Relaxed structures: ZnS

Biaxial strain was applied to ZnS in the (0001) plane. Positive strain is tensile. The atoms and the rest of the lattice relaxed, so that the only stress is the imposed one.

ZnS (P63mc), -1.2% biaxial strain in the (0001) plane, relaxed in r2SCAN (VASP):
{"group": "P6_3mc", "cell": {"a": 3.763, "c": 25.081}, "sites": [["S", "2a", 0, 0, 0.0933], ["S", "2b", "1/3", "2/3", 0.2182], ["S", "2b", "1/3", "2/3", 0.4683], ["S", "2b", "1/3", "2/3", 0.8434], ["Zn", "2a", 0, 0, 0.0005], ["Zn", "2b", "1/3", "2/3", 0.1254], ["Zn", "2b", "1/3", "2/3", 0.3756], ["Zn", "2b", "1/3", "2/3", 0.7505]]}

ZnS (P63mc), -1.2% biaxial strain in the (0001) plane, relaxed in PBEsol (VASP):
{"group": "P6_3mc", "cell": {"a": 3.742, "c": 24.969}, "sites": [["S", "2a", 0, 0, 0.0932], ["S", "2b", "1/3", "2/3", 0.2181], ["S", "2b", "1/3", "2/3", 0.4683], ["S", "2b", "1/3", "2/3", 0.8434], ["Zn", "2a", 0, 0, 0.0005], ["Zn", "2b", "1/3", "2/3", 0.1255], ["Zn", "2b", "1/3", "2/3", 0.3756], ["Zn", "2b", "1/3", "2/3", 0.7505]]}

ZnS (P63mc), +1.2% biaxial strain in the (0001) plane, relaxed in r2SCAN (VASP):
{"group": "P6_3mc", "cell": {"a": 3.855, "c": 24.731}, "sites": [["S", "2a", 0, 0, 0.0941], ["S", "2b", "1/3", "2/3", 0.219], ["S", "2b", "1/3", "2/3", 0.4692], ["S", "2b", "1/3", "2/3", 0.8443], ["Zn", "2a", 0, 0, 0.4996], ["Zn", "2b", "1/3", "2/3", 0.1245], ["Zn", "2b", "1/3", "2/3", 0.3748], ["Zn", "2b", "1/3", "2/3", 0.7497]]}

ZnS (P63mc), +2.4% biaxial strain in the (0001) plane, relaxed in r2SCAN (VASP):
{"group": "P6_3mc", "cell": {"a": 3.901, "c": 24.546}, "sites": [["S", "2a", 0, 0, 0.0945], ["S", "2b", "1/3", "2/3", 0.2193], ["S", "2b", "1/3", "2/3", 0.4697], ["S", "2b", "1/3", "2/3", 0.8448], ["Zn", "2a", 0, 0, 0.4992], ["Zn", "2b", "1/3", "2/3", 0.124], ["Zn", "2b", "1/3", "2/3", 0.3745], ["Zn", "2b", "1/3", "2/3", 0.7492]]}

ZnS (P63mc), +2.4% biaxial strain in the (0001) plane, other dimensions held, relaxed in r2SCAN (VASP):
{"group": "P6_3mc", "cell": {"a": 3.901, "c": 24.898}, "sites": [["S", "2a", 0, 0, 0.0942], ["S", "2b", "1/3", "2/3", 0.2191], ["S", "2b", "1/3", "2/3", 0.4693], ["S", "2b", "1/3", "2/3", 0.8444], ["Zn", "2a", 0, 0, 0.4995], ["Zn", "2b", "1/3", "2/3", 0.1244], ["Zn", "2b", "1/3", "2/3", 0.3747], ["Zn", "2b", "1/3", "2/3", 0.7496]]}

ZnS (P63mc), +2.4% biaxial strain in the (0001) plane, other dimensions held, relaxed in PBEsol (VASP):
{"group": "P6_3mc", "cell": {"a": 3.879, "c": 24.772}, "sites": [["S", "2a", 0, 0, 0.0942], ["S", "2b", "1/3", "2/3", 0.2191], ["S", "2b", "1/3", "2/3", 0.4693], ["S", "2b", "1/3", "2/3", 0.8444], ["Zn", "2a", 0, 0, 0.4995], ["Zn", "2b", "1/3", "2/3", 0.1244], ["Zn", "2b", "1/3", "2/3", 0.3747], ["Zn", "2b", "1/3", "2/3", 0.7496]]}
